Monoclinic Mg4Zr4Pd3Pt5 from first principles

Mg4Zr4Pd3Pt5 was modelled from MgZrPd2 (P63/mmc) by replacing 62.5% of the Pd by Pt in an ordered pattern.

How was it computed?
r2SCAN: meta-GGA DFT (our DFT code), gave the structure
HSE06: hybrid DFT (our DFT code), relaxed for itself

Computing times, on virtual CPUs of a shared AMD EPYC server
Method | k-points | One run
r2SCAN (our DFT code) | 8×8×8 | 3.6 min on 6 CPUs
r2SCAN (VASP) | 8×8×8 | not given
r2SCAN+SOC (our DFT code) | 8×8×8 | 2.6 min on 16 CPUs
HSE06 (our DFT code) | 8×8×8 | 4.4 min on 16 CPUs
One run is the wall time to compute the 16-atom cell from scratch, at fixed geometry with those k-points, plus any analysis of its bands, orbitals and charges, which differs between methods.

HSE06 tends to make a metal's bands too wide and its moments too large, so a GGA is often nearer to measurement. The density of states is a broadened average over interpolated bands, and can be 20% or more from the value at the Fermi level itself.

Where are the atoms?
The crystal is monoclinic (Cm). Its primitive cell in fractional coordinates:
a, b, c = 4.37, 7.567, 9.675 Å; α, β, γ = 113.02°, 103.05°, 90°
Mg 0.0004 0.9997 0.0008
Mg 0.5002 0.5008 0.0005
Mg 0.749 0.748 0.498
Mg 0.2516 0.2528 0.5031
Zr 0.8754 0.2037 0.7507
Zr 0.3745 0.7125 0.7489
Zr 0.1229 0.7896 0.2459
Zr 0.6228 0.2896 0.2456
Pd 0.7059 0.0404 0.4118
Pd 0.2055 0.5378 0.4109
Pd 0.9552 0.6217 0.9104
Pt 0.2931 0.9591 0.5862
Pt 0.7965 0.464 0.5929
Pt 0.4538 0.1207 0.9076
Pt 0.5466 0.8795 0.0932
Pt 0.0467 0.3802 0.0934

What is known of its stability?
At 0 K, the machine-learned potential SevenNet-l3i5 finds no imaginary vibration in a supercell of 32 atoms. Its r2SCAN energy of mixing from MgZrPd2 and MgZrPt2 in the P63/mmc structure is −17 meV/atom.

What does the calculation predict?
Property | Method and value
Formation energy (eV/atom) | r2SCAN gives −0.913, HSE06 gives −0.986
Volume per atom (Å³) | r2SCAN gives 17.84, HSE06 gives 17.78
Density of states within 0.4 eV of E_F (states/eV per atom) | r2SCAN gives 0.55, HSE06 gives 0.47

It has no band gap in r2SCAN. It has none in HSE06 either. The force field EAM has no result, as it relaxes the crystal to another structure.